Relaxed structures: NpAs

In NpAs, a fraction x of the As atoms was replaced by P. Every composition used one cell of 8 atoms with 4 of these sites, and the atoms and the lattice relaxed.

Np4As3P (Im-3m), spin-polarized, unstable to distortion according to a learned potential, relaxed in r2SCAN:
{"group": "Im-3m", "cell": {"a": 7.109}, "sites": [["As", "6b", 0, 0, 0.5], ["Np", "8c", 0.25, 0.25, 0.25], ["P", "2a", 0, 0, 0]]}

Np2AsP (P4/mmm), spin-polarized, relaxed in PBEsol:
{"group": "P4/mmm", "cell": {"a": 4.784, "c": 3.386}, "sites": [["As", "1c", 0.5, 0.5, 0], ["Np", "2e", 0, 0.5, 0.5], ["P", "1a", 0, 0, 0]]}

Np2AsP (P4/mmm), spin-polarized, relaxed in r2SCAN:
{"group": "P4/mmm", "cell": {"a": 4.987, "c": 3.529}, "sites": [["As", "1c", 0.5, 0.5, 0], ["Np", "2e", 0, 0.5, 0.5], ["P", "1a", 0, 0, 0]]}

Np4AsP3 (Im-3m), spin-polarized, unstable to distortion according to a learned potential, relaxed in r2SCAN:
{"group": "Im-3m", "cell": {"a": 6.996}, "sites": [["As", "2a", 0, 0, 0], ["Np", "8c", 0.25, 0.25, 0.25], ["P", "6b", 0, 0, 0.5]]}
